Relaxed structures: SrFeO3

In SrFeO3, one Sr atom in 7 was replaced by Zr, Hf or Ta. All runs used one cell of 35 atoms, in which the atoms and the lattice relaxed.

Zr substituting for Sr in SrFeO3 (Pm-3m), 1 in 7, spin-polarized, relaxed in r2SCAN (doubtful: the result may have an error that comes from the set-up or the analysis):
35
Lattice="3.805 -3.8117 -3.9173 -3.8085 -0.0103 -7.8282 7.6235 3.8234 0.0019" pbc="T T T"
O 3.845 -1.912 -9.98
Fe 1.878 -1.952 -9.775
Fe 5.78 1.857 -9.791
O -0.053 -1.878 -9.532
O 5.664 0.067 -9.539
O 1.988 -1.851 -7.845
Sr -0.093 -0.017 -7.802
Sr 7.634 -0.02 -7.803
Sr 3.791 0.061 -7.816
O 2.278 2.251 -7.809
O 5.357 2.264 -7.753
Fe 1.892 -1.893 -5.964
O 3.811 -2.075 -5.898
Fe 5.719 -1.88 -5.927
O 1.945 -0.02 -5.879
O 5.653 0.008 -5.905
O 9.65 -0.004 -5.935
O 7.624 1.885 -5.913
Fe 1.945 1.96 -5.855
Fe 5.636 1.956 -5.837
O -1.887 -0.003 -5.677
O 3.785 1.906 -5.662
Sr 0.02 0.024 -4.048
O 2.206 -2.228 -3.926
O 5.35 -2.223 -3.885
Sr 3.805 -0.059 -3.915
Sr 7.704 0.037 -3.926
O 5.718 1.837 -3.908
O 1.867 1.878 -3.906
O 1.814 -0.044 -2.017
O 5.735 0 -1.968
Fe 5.717 1.868 -2.018
O 7.676 2.048 -2.047
O 3.801 1.923 -1.813
Zr 0.008 -0.021 -0.625

Zr substituting for Sr in SrFeO3 (Pm-3m), 1 in 7, spin-polarized, relaxed in PBEsol (doubtful: the result may have an error that comes from the set-up or the analysis):
35
Lattice="3.7443 -3.7484 -3.8299 -3.7612 0.0047 -7.681 7.5081 3.7632 0.0047" pbc="T T T"
O 3.755 -1.869 -9.744
Fe 1.839 -1.894 -9.565
O 1.895 0.013 -9.595
Fe 5.685 1.844 -9.58
O -0.033 -1.831 -9.384
O 5.572 0.055 -9.389
O 1.932 -1.824 -7.687
Sr 3.72 0.073 -7.658
O 2.185 2.176 -7.69
O 5.325 2.188 -7.676
O 5.599 -1.877 -7.648
Sr -0.088 0.009 -7.645
Sr 7.508 -0.005 -7.648
O 3.742 -2.027 -5.761
Fe 1.85 -1.85 -5.827
Fe 5.633 -1.848 -5.791
O 1.903 0.001 -5.755
O 5.57 0.005 -5.755
O 9.49 0.008 -5.784
O 7.498 1.862 -5.772
Fe 1.905 1.934 -5.72
Fe 5.563 1.917 -5.704
O -1.882 0.005 -5.627
O 3.727 1.895 -5.62
Sr 0.005 0.033 -3.965
O 2.153 -2.169 -3.805
O 5.313 -2.148 -3.822
Sr 3.749 -0.055 -3.827
Sr 7.57 0.034 -3.819
O 5.602 1.834 -3.81
O 1.778 -0.019 -1.981
Fe 5.613 1.852 -1.958
O 7.538 2.034 -2.009
O 3.748 1.89 -1.795
Zr 0.01 -0.023 -0.59

Hf substituting for Sr in SrFeO3 (Pm-3m), 1 in 7, spin-polarized, relaxed in r2SCAN (doubtful: the result may have an error that comes from the set-up or the analysis):
35
Lattice="3.8029 -3.8112 -3.9318 -3.8041 -0.016 -7.8494 7.619 3.8216 0.0026" pbc="T T T"
O 3.834 -1.914 -10.009
Fe 1.863 -1.957 -9.793
O 1.915 -0.015 -9.813
Fe 5.768 1.85 -9.812
O -0.069 -1.878 -9.524
O 5.644 0.073 -9.525
O 1.978 -1.844 -7.853
O 5.651 -1.94 -7.837
Sr -0.116 -0.019 -7.809
Sr 7.618 -0.02 -7.807
Sr 3.773 0.069 -7.822
O 2.293 2.28 -7.792
O 5.314 2.293 -7.727
Fe 1.882 -1.893 -5.98
O 9.635 -0.008 -5.95
O 3.795 -2.077 -5.91
Fe 5.702 -1.878 -5.944
O 1.935 -0.026 -5.878
O 5.634 0.009 -5.917
O 7.614 1.884 -5.919
Fe 1.935 1.965 -5.859
Fe 5.613 1.96 -5.838
O -1.893 -0.002 -5.653
O 3.767 1.899 -5.633
Sr 0.013 0.026 -4.048
O 2.218 -2.257 -3.927
O 5.302 -2.252 -3.876
Sr 3.79 -0.07 -3.916
Sr 7.698 0.04 -3.929
O 5.713 1.826 -3.916
O 1.799 -0.048 -2.011
Fe 5.7 1.866 -2.023
O 7.661 2.053 -2.034
O 3.788 1.927 -1.794
Hf -0.006 -0.017 -0.632

Hf substituting for Sr in SrFeO3 (Pm-3m), 1 in 7, spin-polarized, relaxed in PBEsol (doubtful: the result may have an error that comes from the set-up or the analysis):
35
Lattice="3.7386 -3.7425 -3.8344 -3.761 0.008 -7.6987 7.5021 3.7615 0.0058" pbc="T T T"
O 3.735 -1.857 -9.756
Fe 1.817 -1.887 -9.566
O 1.876 0.02 -9.601
Fe 5.667 1.848 -9.581
O -0.052 -1.822 -9.367
O 5.547 0.066 -9.371
O 1.919 -1.806 -7.691
Sr 3.698 0.09 -7.654
O 2.189 2.206 -7.689
O 5.281 2.218 -7.675
O 5.576 -1.867 -7.647
Sr -0.116 0.017 -7.644
Sr 7.486 -0.001 -7.639
O 3.723 -2.019 -5.762
Fe 1.832 -1.84 -5.833
Fe 5.612 -1.84 -5.79
O 5.55 0.011 -5.751
O 9.466 0.017 -5.787
O 7.476 1.868 -5.769
O 1.885 0.008 -5.749
Fe 1.89 1.942 -5.714
Fe 5.54 1.924 -5.695
O -1.893 0.01 -5.609
O 3.707 1.894 -5.603
Sr -0.009 0.042 -3.964
O 2.164 -2.191 -3.785
O 5.27 -2.165 -3.806
Sr 3.731 -0.058 -3.817
Sr 7.559 0.044 -3.808
O 5.582 1.831 -3.802
O 1.764 -0.017 -1.981
Fe 5.596 1.854 -1.95
O 7.521 2.041 -2.01
O 3.731 1.893 -1.778
Hf -0.004 -0.018 -0.602

Ta substituting for Sr in SrFeO3 (Pm-3m), 1 in 7, spin-polarized, relaxed in r2SCAN (doubtful: the result may have an error that comes from the set-up or the analysis):
35
Lattice="4.008 -3.7869 -3.7829 -4.0194 0.0251 -7.5999 8.0206 3.7931 -0.0043" pbc="T T T"
O -0.085 -2.351 -10.004
Fe 6.023 1.829 -9.559
Fe 2.181 -1.852 -9.474
O 5.578 0.091 -9.484
O 4.042 -2.049 -9.394
Sr 8.054 0.012 -7.695
O 6.062 1.943 -7.659
O 1.986 -1.95 -7.634
Ta -3.351 0.025 -7.616
Sr 0.12 -0.008 -7.562
Sr 3.976 0.189 -7.596
O 1.694 1.873 -7.595
O 3.897 2.442 -6.179
O -2.019 0.015 -5.986
O -0.019 -1.804 -5.754
Fe 1.973 1.958 -5.762
Fe 6.131 -1.875 -5.74
O 2.296 -0.058 -5.704
O 5.78 0.024 -5.656
O 9.714 0.068 -5.693
Fe 6.137 1.894 -5.682
Fe 1.975 -1.914 -5.609
O 3.959 -2.391 -5.174
O 6.078 -1.988 -3.794
Sr 4.036 -0.133 -3.76
Sr 7.971 0.001 -3.836
O 2.04 1.881 -3.823
O 6.088 2.022 -3.789
O 1.618 -1.782 -3.697
Sr -0.027 0.056 -3.669
O 3.994 1.887 -2.008
O 6.099 0.008 -1.924
Fe 5.964 2.01 -1.837
O 2.096 -0.07 -1.665
O 7.875 2.452 -1.343
